Relaxed structures: GeC

In GeC, every Ge atom was replaced by Si or Sn. Each began in the structure of GeC, and the atoms and the lattice relaxed within its symmetry.

SiC (R-3m), relaxed in r2SCAN (VASP):
{"group": "R-3m", "cell": {"a": 3.083, "c": 15.955}, "sites": [["C", "6c", 0, 0, 0.0509], ["Si", "6c", 0, 0, 0.4255]]}

SnC (R-3m), relaxed in r2SCAN (VASP):
{"group": "R-3m", "cell": {"a": 3.555, "c": 18.285}, "sites": [["C", "6c", 0, 0, 0.0426], ["Sn", "6c", 0, 0, 0.422]]}

SnC (R-3m), relaxed in PBEsol (GPAW):
{"group": "R-3m", "cell": {"a": 3.527, "c": 18.216}, "sites": [["C", "6c", 0, 0, 0.0421], ["Sn", "6c", 0, 0, 0.4225]]}

SnC (R-3m), held on the lattice of GeC, relaxed in r2SCAN (VASP):
{"group": "R-3m", "cell": {"a": 3.228, "c": 16.399}, "sites": [["C", "6c", 0, 0, 0.0445], ["Sn", "6c", 0, 0, 0.4249]]}

SnC (R-3m), held on the lattice of GeC, relaxed in PBEsol (GPAW):
{"group": "R-3m", "cell": {"a": 3.231, "c": 16.405}, "sites": [["C", "6c", 0, 0, 0.0443], ["Sn", "6c", 0, 0, 0.425]]}
